Cubic NbFe2Si from first principles

NbFe2Si was modelled from NbCo2Sn (Fm-3m) by replacing Sn by Si, then replacing Co by Fe.

How was it computed?
The geometry is from r2SCAN (VASP, 450 eV cutoff) under symmetry constraints. Single-point runs followed with PBEsol+SOC (VASP). Values from PBEsol (VASP) and the machine-learned potential SevenNet-0 follow a separate relaxation.

Computing times, on virtual CPUs of a shared AMD EPYC server
Method | k-points | One run
r2SCAN (VASP) | 10×10×10 | not given
PBEsol (VASP) | 10×10×10 | not given
PBEsol+SOC (VASP) | 10×10×10 | not given
RPA@PBEsol (VASP) | n/a | not given
SevenNet-0 | n/a | under 1 s on 1 CPU
PBEsol+DMFT (w2dynamics) | 18×18×18 | 4.9 min on 8 CPUs
One run is the wall time to compute the 4-atom cell from scratch, at fixed geometry with those k-points, plus any analysis of its bands, orbitals and charges, which differs between methods. The RPA's time for a cell covers about twenty starts of its program, on the primitive cell and several k-meshes, which count as one run. DMFT's k-points and times are for primitive cells, which can have fewer atoms, and one run covers its bands and all the iterations of its loop.

r2SCAN tends to overstate a metal's moments. Optical values are for the mean permittivity over polarisations, from direct transitions, broadened by 0.1 eV or more, and lack excitons, local fields and phonons. They have a k-mesh of their own (24×24×24), which can leave them a few per cent off. Free electrons have Gaussian fillings of 0.2 eV here, and an assumed damping of 0.1 eV. In tests on known metals, the reflectance of orange or red light was typically 5 points off, but up to 30 in coloured ones such as copper and gold. In tests on known crystals, the index and extinction at 193 nm were typically 0.1 off, and at times 0.6. Bulk NbFe2Si was computed with parallel spins. At its relaxed geometry under PBEsol, the lower of two antiparallel starts ends within 15 meV per magnetic atom, so the true order is left open. That test may not hold for r2SCAN, which finds much larger moments.

Where are the atoms?
The crystal is cubic, Fm-3m (No. 225), with a = 5.806 Å. Its sites are Fe 8c (1/4, 1/4, 1/4); Nb 4a (0, 0, 0); Si 4b (0, 0, 1/2).

What is known of its stability?
At 0 K, PBEsol finds no imaginary vibration at the zone centre. The RPA's numerical error is about 5 meV per atom in a crystal with a clear gap and 15 in one without (40 in a magnetic metal), or at times three times that, so it doesn't resolve smaller differences. Its formation energies count from magnetic elements whose own energies can be 0.1 to 0.2 eV per atom off. In RPA@PBEsol (VASP), at the r2SCAN geometry and so with some strain energy, this crystal's formation energy from the elements is −0.289 eV/atom.

What does the calculation predict?
Formation energy (eV/atom): r2SCAN gives −0.221, PBEsol gives −0.475, SevenNet-0 gives −0.464
Spin moment per atom (μB): r2SCAN gives 0.25, PBEsol gives 0.23, PBEsol+SOC gives 0.24
Volume per atom (Å³): r2SCAN gives 12.23, PBEsol gives 12.05, SevenNet-0 gives 12.31
Reflectance at 589 nm (%): r2SCAN gives 53.6, PBEsol gives 57.4
Refractive index at 589 nm: r2SCAN gives 5.98, PBEsol gives 5.82
Extinction coefficient at 193 nm: r2SCAN gives 2.33, PBEsol gives 2.45

It has no band gap in r2SCAN, and the states at the Fermi level are mainly Fe d. LDA in the program GPAW has no result, as it didn't converge within the allowed steps. The hybrid HSE03 in the program VASP has no result, as it failed a test of convergence. Dynamical mean-field theory (PBEsol+DMFT in w2dynamics; U = 6.6 eV and J = 0.82 eV on Fe d) describes the paramagnet at 600 K. Such results depend on U and J. The paramagnet is a metal whose quasiparticles are damped, so its mass enhancement is rough. It has a mass enhancement of 2.0 and no large unscreened d moment.